Relaxed structures: BeAl

The crystal structure of BeAl was changed from P-6m2 to CuPt type or CsCl type. The composition was held, and the atoms and the lattice relaxed within each structure's symmetry.

BeAl (P-6m2), unstable to distortion according to a learned potential, relaxed in revPBE (ABINIT):
{"group": "P-6m2", "cell": {"a": 2.71, "c": 4.077}, "sites": [["Al", "1c", "1/3", "2/3", 0], ["Be", "1b", 0, 0, 0.5]]}

BeAl (R-3m), unstable to distortion according to a learned potential, relaxed in LDA (VASP):
{"group": "R-3m", "cell": {"a": 2.747, "c": 11.451}, "sites": [["Al", "3b", 0, 0, 0.5], ["Be", "3a", 0, 0, 0]]}

BeAl (R-3m), unstable to distortion according to a learned potential, relaxed in revPBE (ABINIT):
{"group": "R-3m", "cell": {"a": 2.785, "c": 11.664}, "sites": [["Al", "3b", 0, 0, 0.5], ["Be", "3a", 0, 0, 0]]}

BeAl (Pm-3m), unstable to distortion according to a learned potential, relaxed in LDA (VASP):
{"group": "Pm-3m", "cell": {"a": 2.873}, "sites": [["Al", "1b", 0.5, 0.5, 0.5], ["Be", "1a", 0, 0, 0]]}

BeAl (Pm-3m), unstable to distortion according to a learned potential, relaxed in revPBE (ABINIT):
{"group": "Pm-3m", "cell": {"a": 2.921}, "sites": [["Al", "1b", 0.5, 0.5, 0.5], ["Be", "1a", 0, 0, 0]]}
